Relaxed structures: Ta3Nb2TiC6

One point defect at a time was put into Ta3Nb2TiC6: C vacancy (site 1 of 6); C vacancy (site 5 of 6). The perfect cell has 24 atoms. Its lattice was held, and the atoms relaxed.

A neutral C vacancy (site 1 of 6) in Ta3Nb2TiC6 (P1), 24-atom cell, relaxed in r2SCAN:
23
Lattice="1.8156 3.1472 -5.1357 1.8156 -3.1472 -5.1357 -6.3562 -1.5736 -5.1363" pbc="T T T"
Ta -0.923 -1.561 -12.848
C -2.694 -1.573 -11.535
C -0.009 -0.002 -11.549
Ti -1.825 -3.136 -10.253
Ti -1.828 -0.017 -10.263
C -3.596 -3.147 -8.988
C -0.926 -1.575 -9.001
C -3.601 0.001 -8.989
Nb -5.437 -3.117 -7.672
Ta -2.723 -1.583 -7.719
Nb -5.431 -0.037 -7.671
Ta -0.023 0.005 -7.688
C -4.557 -1.579 -6.416
C 0.884 -1.573 -6.426
C -1.783 0.007 -6.404
C 0.886 1.573 -6.425
Nb -6.304 -1.577 -5.168
Ta -0.941 -1.54 -5.161
Ta -0.933 1.548 -5.159
Nb 1.813 -0.007 -5.144
C -2.733 -1.573 -3.859
C -0.018 0 -3.86
Ta -1.789 0.005 -2.57

A neutral C vacancy (site 1 of 6) in Ta3Nb2TiC6 (P1), 24-atom cell, relaxed in PBEsol (doubtful: it relaxed to a cell whose proportions differ from the given one's by over 8%):
23
Lattice="1.8048 3.1283 -5.1047 1.8048 -3.1283 -5.1047 -6.3169 -1.5641 -5.1046" pbc="T T T"
Ta -0.916 -1.553 -12.769
C -2.681 -1.563 -11.464
C -0.01 -0.002 -11.475
Ti -1.812 -3.118 -10.193
Ti -1.812 -0.014 -10.201
C -0.921 -1.565 -8.95
C -3.578 -3.128 -8.937
C -3.583 0.002 -8.938
Ta -2.706 -1.572 -7.67
Nb -5.399 -3.096 -7.623
Nb -5.393 -0.038 -7.621
Ta -0.026 0.004 -7.641
C -4.527 -1.57 -6.372
C 0.885 -1.563 -6.386
C -1.777 0.007 -6.364
C 0.887 1.563 -6.385
Nb -6.265 -1.567 -5.137
Ta -0.935 -1.53 -5.13
Nb 1.803 -0.006 -5.112
Ta -0.927 1.537 -5.127
C -2.718 -1.565 -3.84
C -0.012 0 -3.833
Ta -1.783 0.004 -2.555

A neutral C vacancy (site 5 of 6) in Ta3Nb2TiC6 (P1), 24-atom cell, relaxed in r2SCAN:
23
Lattice="1.8156 3.1472 -5.1357 1.8156 -3.1472 -5.1357 -6.3562 -1.5736 -5.1363" pbc="T T T"
Nb -3.636 -0.012 -12.823
C -2.695 -1.569 -11.54
Nb -4.513 -1.586 -10.292
Ti -1.872 0.005 -10.233
C -3.597 -3.147 -8.978
C -0.917 -1.569 -9.006
C -3.557 0.006 -8.976
C 1.792 0.001 -9
Nb 2.716 -1.563 -7.683
Ta -2.753 -1.535 -7.74
Ta -0.025 -0.01 -7.723
Ta -2.743 1.542 -7.737
C -4.501 -1.582 -6.401
C 0.89 -1.575 -6.425
C -1.826 0 -6.416
C 0.883 1.577 -6.429
Nb -6.317 -1.551 -5.14
Ta -0.903 -1.541 -5.104
Ti -3.611 0.006 -5.136
Ta -0.895 1.53 -5.104
C -2.732 -1.579 -3.867
C -0.062 -0.007 -3.869
Ta -1.797 -0.005 -2.588

A neutral C vacancy (site 5 of 6) in Ta3Nb2TiC6 (P1), 24-atom cell, relaxed in PBEsol (doubtful: it relaxed to a cell whose proportions differ from the given one's by over 8%):
23
Lattice="1.8048 3.1283 -5.1047 1.8048 -3.1283 -5.1047 -6.3169 -1.5641 -5.1046" pbc="T T T"
Nb -3.612 -3.119 -12.742
Nb -3.606 -0.01 -12.745
C -2.678 -1.56 -11.466
Nb -4.488 -1.575 -10.225
Ti -1.861 0.004 -10.17
C -0.915 -1.56 -8.955
C -3.575 -3.128 -8.927
C -3.541 0.006 -8.924
C 1.786 0.001 -8.944
Ta -2.734 -1.526 -7.692
Ta -0.025 -0.007 -7.676
Ta -2.725 1.532 -7.689
C -4.474 -1.573 -6.358
C 0.888 -1.565 -6.386
C -1.817 0 -6.375
C 0.882 1.568 -6.39
Nb -6.285 -1.546 -5.108
Ta -0.897 -1.532 -5.075
Ti -3.591 0.004 -5.104
Ta -0.889 1.522 -5.074
C -2.719 -1.568 -3.848
C -0.053 -0.007 -3.842
Ta -1.785 -0.003 -2.576
